Crystal record: Hf4CoNi3Si4 (Pmm2)

This crystal was built from V4CoNi3Si4 (Pmm2; itself made from NiSi2 by substitution) by replacing V by Hf.

How was it computed?
r2SCAN: meta-GGA DFT (our DFT code), gave the structure
HSE06: hybrid DFT (our DFT code), relaxed for itself
PBEsol: plane-wave DFT (our DFT code), relaxed for itself
PET-OMat-S: machine-learned potential, relaxed for itself

Computing times, on virtual CPUs of a shared AMD EPYC server
Method | k-points | One run
r2SCAN (our DFT code) | 8×8×3 | 3.2 min on 1 CPU
r2SCAN (VASP) | 8×8×3 | not given
PBEsol (our DFT code) | 8×8×3 | 2 min on 1 CPU
r2SCAN+rVV10 (our DFT code) | 8×8×3 | 2.3 min on 1 CPU
HSE06 (our DFT code) | 8×8×3 | 2.4 min on 8 CPUs
HISS (our DFT code) | 8×8×3 | 2.4 min on 8 CPUs
PET-OMat-S | n/a | under 1 s on 1 CPU
One run is the wall time to compute the 12-atom cell from scratch, at fixed geometry with those k-points, plus any analysis of its bands, orbitals and charges, which differs between methods.

A machine-learned potential finds that this structure, once disturbed, distorts and gains at least 58 meV per atom. The properties listed below are for a state with no moment on Co or Ni. HSE06 tends to make a metal's bands too wide and its moments too large, so a GGA is often nearer to measurement. The density of states is a broadened average over interpolated bands, and can be 20% or more from the value at the Fermi level itself.

Where are the atoms?
Orthorhombic, Pmm2 (No. 25), with a = 4.090 Å, b = 4.150 Å, c = 11.464 Å
Si 1c (1/2, 0, 0.8911), 1b (0, 1/2, 0.3492), 1c (1/2, 0, 0.3818), 1b (0, 1/2, 0.1279)
Hf 1c (1/2, 0, 0.6464), 1b (0, 1/2, 0.5885), 1c (1/2, 0, 0.1328), 1b (0, 1/2, 0.8834)
Co 1a (0, 0, 0.0116)
Ni 1d (1/2, 1/2, 0.7538), 1a (0, 0, 0.4722), 1d (1/2, 1/2, 0.2614)

What is known of its stability?
At 0 K, PBEsol finds it unstable against strain.

What does the calculation predict?
Property | r2SCAN | HSE06 | PBEsol | PET-OMat-S
Formation energy (eV/atom) | −0.407 | −0.388 | −0.457 | −0.420
Volume per atom (Å³) | 16.22 | 16.24 | 15.97 | 16.44
Density of states within 0.4 eV of E_F (states/eV per atom) | 0.43 | 0.25 | 0.54 | n/a
Highest phonon at Γ (cm⁻¹) | n/a | n/a | 382 | 364

It has no band gap in r2SCAN. It has none in HSE06 or HISS either.